Relaxed structures: RbAlSbH

In RbAlSbH, every Rb atom was replaced by Na, K or Cs. Each began in the structure of RbAlSbH, and the atoms and the lattice relaxed within its symmetry.

NaAlSbH (R3m), unstable to distortion according to a learned potential, relaxed in PBEsol (Quantum ESPRESSO):
{"group": "R3m", "cell": {"a": 4.259, "c": 17.647}, "sites": [["Al", "3a", 0, 0, 0.5192], ["H", "3a", 0, 0, 0.6135], ["Na", "3a", 0, 0, 0.9956], ["Sb", "3a", 0, 0, 0.7972]]}

KAlSbH (R3m), relaxed in PBEsol (Quantum ESPRESSO):
{"group": "R3m", "cell": {"a": 4.332, "c": 18.808}, "sites": [["Al", "3a", 0, 0, 0.4818], ["H", "3a", 0, 0, 0.3929], ["K", "3a", 0, 0, 0.0016], ["Sb", "3a", 0, 0, 0.1982]]}

CsAlSbH (R3m), relaxed in PBEsol (Quantum ESPRESSO):
{"group": "R3m", "cell": {"a": 4.408, "c": 20.28}, "sites": [["Al", "3a", 0, 0, 0.4825], ["Cs", "3a", 0, 0, 0.9989], ["H", "3a", 0, 0, 0.4001], ["Sb", "3a", 0, 0, 0.193]]}

CsAlSbH (R3m), held on the lattice of RbAlSbH, relaxed in r2SCAN (VASP):
{"group": "R3m", "cell": {"a": 4.4, "c": 19.807}, "sites": [["Al", "3a", 0, 0, 0.4827], ["Cs", "3a", 0, 0, 0.9986], ["H", "3a", 0, 0, 0.4001], ["Sb", "3a", 0, 0, 0.1931]]}

CsAlSbH (R3m), held on the lattice of RbAlSbH, relaxed in PBEsol (Quantum ESPRESSO):
{"group": "R3m", "cell": {"a": 4.37, "c": 19.467}, "sites": [["Al", "3a", 0, 0, 0.5172], ["Cs", "3a", 0, 0, 0.0008], ["H", "3a", 0, 0, 0.6023], ["Sb", "3a", 0, 0, 0.8053]]}
